Y4Sc (I4/m)

Y4Sc was modelled from La4Sc (I4/m) by replacing La by Y.

Method
The DFT code relaxed the cell in r2SCAN, with the DFT code's soft PAW datasets, plane waves to 500 eV, Gaussian smearing of 0.1 eV. A copy was also relaxed with PBEsol.

Computing times, on virtual CPUs of a shared AMD EPYC server
Method | k-points | One run
r2SCAN | 8×8×8 | 39 s on 1 CPU
PBEsol | 8×8×8 | 27 s on 1 CPU
r2SCAN+SOC | 8×8×8 | 56 s on 2 CPUs
HSE06 | 7×7×7 | 54 s on 6 CPUs
One run is the wall time to compute the 5-atom cell from scratch, at fixed geometry with those k-points, plus any analysis of its bands, orbitals and charges, which differs between methods.

The plasma energy is the unscreened one, from the bands' slopes on the Fermi surface, which was sampled on a fine grid of its own, and not on the k-mesh. It is not the plasmon's energy, which is shifted by transitions between bands. Among metals that have been measured, Drude fits to optical data mostly come within 10% of such values for simple and noble metals. They are up to about 40% lower for transition metals and their compounds, and lower still for strongly correlated ones. The mean over directions is a root mean square. The resistivity is only the part that phonons cause in a perfect, ordered crystal, by the Boltzmann equation with harmonic phonons and no thermal expansion. In tests, half of 74 compounds measured 1.1 to 2 times r2SCAN's value, or 1.2 to 2.1 times PBEsol's, in part from their defects. A quarter measured more, carbides often several times as much, and a few about a third less than was computed. With a mean free path under about 3 nm a real metal's resistivity begins to saturate. That is left out, and may be why PBEsol puts titanium's and vanadium's about 25% high. Vanadium's is 60% high in r2SCAN, which makes its coupling too strong. The mean over directions is the inverse of the mean conductivity, and is near a polycrystal's value.

Structure
data_Y4Sc
_symmetry_space_group_name_H-M 'I4/m'
_symmetry_Int_Tables_number 87
_cell_length_a 7.907
_cell_length_b 7.907
_cell_length_c 5.028
_cell_angle_alpha 90
_cell_angle_beta 90
_cell_angle_gamma 90
loop_
_atom_site_label
_atom_site_fract_x
_atom_site_fract_y
_atom_site_fract_z
Sc1 0 0 0
Y1 0.2016 0.396 0

Properties
Property | Method and value
Formation energy (eV/atom) | r2SCAN gives 0.070, PBEsol gives 0.044
Volume per atom (Å³) | r2SCAN gives 31.44, PBEsol gives 29.29
Resistivity from phonons at 300 K (mean over directions), in μΩ cm | r2SCAN gives 89.8, PBEsol gives 50.9
Drude plasma energy (mean over directions), in eV | r2SCAN gives 3.36, PBEsol gives 3.50

It has no band gap in r2SCAN. It has none in HSE06 either.

Stability
At 0 K, r2SCAN finds no imaginary vibration in a supercell of 40 atoms. In r2SCAN it is unstable against its elements.